Relaxed structures: Cd4ZnS5

Biaxial strain was applied to Cd4ZnS5 in the (001) plane. Positive strain is tensile. Indices refer to the conventional cell of the ordered crystal (I-4m2). The atoms and the rest of the lattice relaxed, so that the only stress is the imposed one.

Cd4ZnS5 (I-4m2), relaxed in BEEF-vdW (VASP):
{"group": "I-4m2", "cell": {"a": 4.134, "c": 29.594}, "sites": [["Cd", "4e", 0, 0, 0.0942], ["Cd", "4e", 0, 0, 0.3019], ["S", "2c", 0, 0.5, 0.25], ["S", "4f", 0, 0.5, 0.0421], ["S", "4f", 0, 0.5, 0.6461], ["Zn", "2b", 0, 0, 0.5]]}

Cd4ZnS5 (I-4m2), relaxed in LDA (Quantum ESPRESSO):
{"group": "I-4m2", "cell": {"a": 3.994, "c": 28.586}, "sites": [["Cd", "4e", 0, 0, 0.0942], ["Cd", "4e", 0, 0, 0.3019], ["S", "2c", 0, 0.5, 0.25], ["S", "4f", 0, 0.5, 0.0421], ["S", "4f", 0, 0.5, 0.6461], ["Zn", "2b", 0, 0, 0.5]]}

Cd4ZnS5 (I-4m2), relaxed in WC (SIESTA):
{"group": "I-4m2", "cell": {"a": 4.056, "c": 28.929}, "sites": [["Cd", "4e", 0, 0, 0.0945], ["Cd", "4e", 0, 0, 0.3018], ["S", "2c", 0, 0.5, 0.25], ["S", "4f", 0, 0.5, 0.0426], ["S", "4f", 0, 0.5, 0.6463], ["Zn", "2b", 0, 0, 0.5]]}

Cd4ZnS5 (I-4m2), -0.8% biaxial strain in the (001) plane, relaxed in r2SCAN (VASP):
{"group": "I-4m2", "cell": {"a": 4.039, "c": 29.483}, "sites": [["Cd", "4e", 0, 0, 0.0941], ["Cd", "4e", 0, 0, 0.302], ["S", "2c", 0, 0.5, 0.25], ["S", "4f", 0, 0.5, 0.042], ["S", "4f", 0, 0.5, 0.6461], ["Zn", "2b", 0, 0, 0.5]]}

Cd4ZnS5 (I-4m2), -0.8% biaxial strain in the (001) plane, relaxed in PBEsol (VASP):
{"group": "I-4m2", "cell": {"a": 4.008, "c": 29.229}, "sites": [["Cd", "4e", 0, 0, 0.0943], ["Cd", "4e", 0, 0, 0.3019], ["S", "2c", 0, 0.5, 0.25], ["S", "4f", 0, 0.5, 0.0422], ["S", "4f", 0, 0.5, 0.6462], ["Zn", "2b", 0, 0, 0.5]]}

Cd4ZnS5 (I-4m2), -0.8% biaxial strain in the (001) plane, relaxed in LDA (Quantum ESPRESSO):
{"group": "I-4m2", "cell": {"a": 3.962, "c": 28.909}, "sites": [["Cd", "4e", 0, 0, 0.0943], ["Cd", "4e", 0, 0, 0.3019], ["S", "2c", 0, 0.5, 0.25], ["S", "4f", 0, 0.5, 0.0421], ["S", "4f", 0, 0.5, 0.6462], ["Zn", "2b", 0, 0, 0.5]]}

Cd4ZnS5 (I-4m2), -1.6% biaxial strain in the (001) plane, relaxed in r2SCAN (VASP):
{"group": "I-4m2", "cell": {"a": 4.007, "c": 29.804}, "sites": [["Cd", "4e", 0, 0, 0.0941], ["Cd", "4e", 0, 0, 0.302], ["S", "2c", 0, 0.5, 0.25], ["S", "4f", 0, 0.5, 0.042], ["S", "4f", 0, 0.5, 0.6461], ["Zn", "2b", 0, 0, 0.5]]}

Cd4ZnS5 (I-4m2), -1.6% biaxial strain in the (001) plane, relaxed in PBEsol (VASP):
{"group": "I-4m2", "cell": {"a": 3.976, "c": 29.544}, "sites": [["Cd", "4e", 0, 0, 0.0944], ["Cd", "4e", 0, 0, 0.3019], ["S", "2c", 0, 0.5, 0.25], ["S", "4f", 0, 0.5, 0.0423], ["S", "4f", 0, 0.5, 0.6462], ["Zn", "2b", 0, 0, 0.5]]}

Cd4ZnS5 (I-4m2), -1.6% biaxial strain in the (001) plane, relaxed in LDA (Quantum ESPRESSO):
{"group": "I-4m2", "cell": {"a": 3.93, "c": 29.226}, "sites": [["Cd", "4e", 0, 0, 0.0943], ["Cd", "4e", 0, 0, 0.3019], ["S", "2c", 0, 0.5, 0.25], ["S", "4f", 0, 0.5, 0.0422], ["S", "4f", 0, 0.5, 0.6462], ["Zn", "2b", 0, 0, 0.5]]}

Cd4ZnS5 (I-4m2), -2.4% biaxial strain in the (001) plane, relaxed in r2SCAN (VASP):
{"group": "I-4m2", "cell": {"a": 3.974, "c": 30.12}, "sites": [["Cd", "4e", 0, 0, 0.0942], ["Cd", "4e", 0, 0, 0.3019], ["S", "2c", 0, 0.5, 0.25], ["S", "4f", 0, 0.5, 0.0421], ["S", "4f", 0, 0.5, 0.6461], ["Zn", "2b", 0, 0, 0.5]]}

Cd4ZnS5 (I-4m2), -2.4% biaxial strain in the (001) plane, relaxed in PBEsol (VASP):
{"group": "I-4m2", "cell": {"a": 3.944, "c": 29.854}, "sites": [["Cd", "4e", 0, 0, 0.0944], ["Cd", "4e", 0, 0, 0.3019], ["S", "2c", 0, 0.5, 0.25], ["S", "4f", 0, 0.5, 0.0423], ["S", "4f", 0, 0.5, 0.6462], ["Zn", "2b", 0, 0, 0.5]]}

Cd4ZnS5 (I-4m2), -2.4% biaxial strain in the (001) plane, relaxed in BEEF-vdW (VASP):
{"group": "I-4m2", "cell": {"a": 4.035, "c": 30.522}, "sites": [["Cd", "4e", 0, 0, 0.0943], ["Cd", "4e", 0, 0, 0.3019], ["S", "2c", 0, 0.5, 0.25], ["S", "4f", 0, 0.5, 0.0423], ["S", "4f", 0, 0.5, 0.6462], ["Zn", "2b", 0, 0, 0.5]]}

Cd4ZnS5 (I-4m2), -2.4% biaxial strain in the (001) plane, relaxed in LDA (Quantum ESPRESSO):
{"group": "I-4m2", "cell": {"a": 3.898, "c": 29.538}, "sites": [["Cd", "4e", 0, 0, 0.0944], ["Cd", "4e", 0, 0, 0.3019], ["S", "2c", 0, 0.5, 0.25], ["S", "4f", 0, 0.5, 0.0423], ["S", "4f", 0, 0.5, 0.6462], ["Zn", "2b", 0, 0, 0.5]]}

Cd4ZnS5 (I-4m2), -2.4% biaxial strain in the (001) plane, relaxed in WC (SIESTA):
{"group": "I-4m2", "cell": {"a": 3.959, "c": 29.889}, "sites": [["Cd", "4e", 0, 0, 0.0947], ["Cd", "4e", 0, 0, 0.3018], ["S", "2c", 0, 0.5, 0.25], ["S", "4f", 0, 0.5, 0.0428], ["S", "4f", 0, 0.5, 0.6464], ["Zn", "2b", 0, 0, 0.5]]}

Cd4ZnS5 (I-4m2), -2.4% biaxial strain in the (001) plane, other dimensions held, relaxed in r2SCAN (VASP):
{"group": "I-4m2", "cell": {"a": 3.974, "c": 29.162}, "sites": [["Cd", "4e", 0, 0, 0.094], ["Cd", "4e", 0, 0, 0.302], ["S", "2c", 0, 0.5, 0.25], ["S", "4f", 0, 0.5, 0.0418], ["S", "4f", 0, 0.5, 0.646], ["Zn", "2b", 0, 0, 0.5]]}

Cd4ZnS5 (I-4m2), -2.4% biaxial strain in the (001) plane, other dimensions held, relaxed in PBEsol (VASP):
{"group": "I-4m2", "cell": {"a": 3.944, "c": 28.908}, "sites": [["Cd", "4e", 0, 0, 0.0942], ["Cd", "4e", 0, 0, 0.3019], ["S", "2c", 0, 0.5, 0.25], ["S", "4f", 0, 0.5, 0.042], ["S", "4f", 0, 0.5, 0.6461], ["Zn", "2b", 0, 0, 0.5]]}

Cd4ZnS5 (I-4m2), -2.4% biaxial strain in the (001) plane, other dimensions held, relaxed in LDA (Quantum ESPRESSO):
{"group": "I-4m2", "cell": {"a": 3.898, "c": 28.586}, "sites": [["Cd", "4e", 0, 0, 0.0942], ["Cd", "4e", 0, 0, 0.3019], ["S", "2c", 0, 0.5, 0.25], ["S", "4f", 0, 0.5, 0.042], ["S", "4f", 0, 0.5, 0.6461], ["Zn", "2b", 0, 0, 0.5]]}
